Relaxed structures: K4NaCl5

Biaxial strain was applied to K4NaCl5 in the (0001) plane. Positive strain is tensile. Indices refer to the conventional cell of the ordered crystal (R-3m). On the cubic axes of the simpler crystal in which Na and K aren't told apart, (0001) is of the type {111}. The atoms and the rest of the lattice relaxed, so that the only stress is the imposed one.

K4NaCl5 (R-3m), -1.2% biaxial strain in the (0001) plane, relaxed in PBE (Quantum ESPRESSO):
{"group": "R-3m", "cell": {"a": 4.353, "c": 54.885}, "sites": [["Cl", "3b", 0, 0, 0.5], ["Cl", "6c", 0, 0, 0.0974], ["Cl", "6c", 0, 0, 0.3052], ["K", "6c", 0, 0, 0.2013], ["K", "6c", 0, 0, 0.3961], ["Na", "3a", 0, 0, 0]]}

K4NaCl5 (R-3m), +1.2% biaxial strain in the (0001) plane, relaxed in PBE (Quantum ESPRESSO):
{"group": "R-3m", "cell": {"a": 4.459, "c": 53.719}, "sites": [["Cl", "3b", 0, 0, 0.5], ["Cl", "6c", 0, 0, 0.0974], ["Cl", "6c", 0, 0, 0.3052], ["K", "6c", 0, 0, 0.2013], ["K", "6c", 0, 0, 0.3961], ["Na", "3a", 0, 0, 0]]}

K4NaCl5 (R-3m), +2.4% biaxial strain in the (0001) plane, relaxed in PBE (Quantum ESPRESSO):
{"group": "R-3m", "cell": {"a": 4.512, "c": 53.121}, "sites": [["Cl", "3b", 0, 0, 0.5], ["Cl", "6c", 0, 0, 0.0974], ["Cl", "6c", 0, 0, 0.3052], ["K", "6c", 0, 0, 0.2013], ["K", "6c", 0, 0, 0.3961], ["Na", "3a", 0, 0, 0]]}

K4NaCl5 (R-3m), +2.4% biaxial strain in the (0001) plane, other dimensions held, relaxed in PBE (Quantum ESPRESSO):
{"group": "R-3m", "cell": {"a": 4.512, "c": 54.309}, "sites": [["Cl", "3b", 0, 0, 0.5], ["Cl", "6c", 0, 0, 0.0974], ["Cl", "6c", 0, 0, 0.3051], ["K", "6c", 0, 0, 0.2013], ["K", "6c", 0, 0, 0.3962], ["Na", "3a", 0, 0, 0]]}
